Monoclinic WNbMo2 from first principles

This crystal was built from TaNbMo2 (P2/m; itself made from TaMo by substitution) by replacing Ta by W.

Method
VASP relaxed the cell in PBEsol, with PBE PAW potentials (Nb_sv, Mo_sv, W_sv), a 500 eV cutoff, Gaussian smearing of 0.1 eV. A copy was also relaxed with the machine-learned potential PET-OMAD-S and LDA (GPAW).

Computing times, on virtual CPUs of a shared server
Method | k-points | One run
PBEsol (VASP) | 13×8×7 | not given
LDA (GPAW) | 13×8×7 | 3.1 min on 2 CPUs
TPSS (VASP) | 13×8×7 | not given
PET-OMAD-S | n/a | under 1 s on 1 CPU
One run is the wall time to compute the 4-atom cell from scratch, at fixed geometry with those k-points, plus any analysis of its bands, orbitals and charges, which differs between methods.

The density of states is a broadened average over interpolated bands, and can be 20% or more from the value at the Fermi level itself. The Fermi velocity is from interpolated bands, which at times puts it 10 to 20% too low.

Properties
Property | Method and value
Formation energy (eV/atom) | PBEsol gives −0.073, PET-OMAD-S gives −0.048
Volume per atom (Å³) | PBEsol gives 15.90, PET-OMAD-S gives 15.91, LDA gives 15.52
Bulk modulus (GPa) | PET-OMAD-S gives 242
Density of states at E_F (states/eV per atom) | PBEsol gives 0.45, LDA gives 0.46
Highest phonon at Γ (cm⁻¹) | PBEsol gives 263, PET-OMAD-S gives 250
Mean Fermi velocity (10⁵ m/s) | PBEsol gives 7.3, LDA gives 7.4

It has no band gap in PBEsol.

Stability
At 0 K, PBEsol finds no imaginary vibration at the zone centre.

Structure
data_WNbMo2
_symmetry_space_group_name_H-M 'P2/m'
_symmetry_Int_Tables_number 10
_cell_length_a 2.752
_cell_length_b 4.46
_cell_length_c 5.259
_cell_angle_alpha 90
_cell_angle_beta 99.9
_cell_angle_gamma 90
loop_
_atom_site_label
_atom_site_fract_x
_atom_site_fract_y
_atom_site_fract_z
Nb1 0 0.5 0.5
Mo1 0.2501 0 0.2479
W1 0.5 0.5 0